Mn5Ni (Pmmm)

Mn5Ni was derived from Fe5Co (P2/m) by replacing Fe by Mn, then replacing Co by Ni.

VASP relaxed the cell in r2SCAN, with PBE PAW potentials (Mn_pv, Ni), a 500 eV cutoff, Gaussian smearing of 0.1 eV. That geometry also served for RPA@r2SCAN (VASP). A copy was also relaxed with PBEsol (VASP) and the machine-learned potential SevenNet-l3i5.

Computing times, on virtual CPUs of a shared Intel Xeon server
Method | k-points | One run
r2SCAN (VASP) | 16×10×6 | not given
r2SCAN (GPAW) | 16×10×6 | 6.1 min on 8 CPUs
PBEsol (VASP) | 16×10×6 | not given
TASK (VASP) | 16×10×6 | not given
RPA@r2SCAN (VASP) | n/a | not given
SevenNet-l3i5 | n/a | under 1 s on 1 CPU
PBEsol+DMFT (w2dynamics) | 18×10×6 | not given
One run is the wall time to compute the 6-atom cell from scratch, at fixed geometry with those k-points, plus any analysis of its bands, orbitals and charges, which differs between methods. The RPA's time for a cell covers about twenty starts of its program, on the primitive cell and several k-meshes, which count as one run. DMFT's k-points and times are for primitive cells, which can have fewer atoms, and one run covers its bands and all the iterations of its loop.

The properties listed below are for a state with no moment on Mn or Ni. The formation energy's elemental references include antiferromagnetic fcc Mn. The RPA's numerical error is about 5 meV per atom in a crystal with a clear gap and 15 in one without, or at times three times that, so it doesn't resolve smaller differences. Its formation energies count from magnetic elements whose own energies can be 0.1 to 0.2 eV per atom off. The density of states is a broadened average over interpolated bands, and can be 20% or more from the value at the Fermi level itself. A review of the runs doubts the formation energy from r2SCAN (VASP), as a missing or small moment may come from starting with too little spin, or none.

Property | r2SCAN | PBEsol | RPA@r2SCAN | SevenNet-l3i5
Formation energy (eV/atom) | 0.490 | 0.048 | 0.130 | 0.059
Volume per atom (Å³) | 10.50 | 10.40 | n/a | 11.39
Density of states at E_F (states/eV per atom) | 1.10 | 1.20 | n/a | n/a

It has no band gap in r2SCAN, and the states at the Fermi level are mainly Mn d. The force field MEAM disagrees on the volume per atom, giving 12.32 Å³. Dynamical mean-field theory (PBEsol+DMFT in w2dynamics; U = 6 eV and J = 0.76 eV on Mn d; U = 8.5 eV and J = 0.93 eV on Ni d) describes the paramagnet at 600 K. Such results depend on U and J. The paramagnet is a Fermi liquid. It has a mass enhancement of 1.6 and no large unscreened d moment.

At 0 K, SevenNet-l3i5 finds it unstable, with imaginary vibration at the zone centre (down to 62i cm⁻¹). In r2SCAN it is unstable against its elements.

The crystal is orthorhombic (Pmmm). Its primitive cell in POSCAR format:
Mn5Ni
1.0
2.4184 0 0.0044
0 3.8717 0
-0.0123 0 6.7274
Mn Ni
5 1
Direct
0 0 0
0.5 0 0.3299
0.5 0 0.6701
0.5 0.5 0.8349
0.5 0.5 0.1651
0 0.5 0.5